AuHg2GaTe4 (I-4)

This crystal was built from CuHg2GaTe4 (I-4) by replacing Cu by Au.

Method
Structure relaxed by PBEsol in the program VASP. Relaxed separately: the hybrid HSE06 (VASP) and the machine-learned potential MACE-MPA-0.

Computing times, on virtual CPUs of a shared Intel Xeon server
Method | k-points | One run
PBEsol (VASP) | 6×6×6 | not given
r2SCAN (GPAW) | 6×6×6 | 13 min on 8 CPUs
TASK (VASP) | 6×6×6 | not given
r2SCANh (VASP) | 3×3×3 | not given
HSE06 (VASP) | 3×3×3 | not given
MACE-MPA-0 | n/a | under 1 s on 1 CPU
One run is the wall time to compute the 8-atom cell from scratch, at fixed geometry with those k-points, plus any analysis of its bands, orbitals and charges, which differs between methods. Semilocal runs correct the energies, forces and stresses of HSE06 (VASP) for a coarse k-mesh, and a single run's time leaves them out.

A review of the runs doubts the band gap from r2SCANh (VASP), as the run may have ended in a false, metastable or unconverged electronic or spin state.

Structure
The crystal is tetragonal (I-4). Its primitive cell in JSON:
{"lattice_angstrom": [[-3.1819, 3.1819, 6.3149], [3.1819, -3.1819, 6.3149], [3.1819, 3.1819, -6.3149]], "species": ["Au", "Ga", "Te", "Te", "Te", "Te", "Hg", "Hg"], "fractional": [[0.0, 0.0, 0.0], [0.75, 0.25, 0.5], [0.645, 0.1287, 0.0251], [0.8713, 0.8964, 0.5163], [0.1036, 0.6199, 0.9749], [0.3801, 0.355, 0.4837], [0.5, 0.5, 0.0], [0.25, 0.75, 0.5]]}

Ga has 4 Te at 2.65 Å; Hg has 4 Te at 2.82 to 2.84 Å.

Properties
Property | Method and value
Formation energy (eV/atom) | PBEsol gives −0.161, HSE06 gives −0.295, MACE-MPA-0 gives −0.228
Volume per atom (Å³) | PBEsol gives 31.97, HSE06 gives 32.68, MACE-MPA-0 gives 34.24
Bulk modulus (GPa) | PBEsol gives 48, MACE-MPA-0 gives 38
Shear modulus (GPa) | PBEsol gives 16, MACE-MPA-0 gives 13
Debye temperature from elasticity (K) | PBEsol gives 154, MACE-MPA-0 gives 139
Highest TO phonon at Γ (cm⁻¹) | PBEsol gives 196, MACE-MPA-0 gives 165

It has no band gap in PBEsol. It has none in HSE06 either.

Stability
At 0 K, PBEsol finds no imaginary vibration at the zone centre.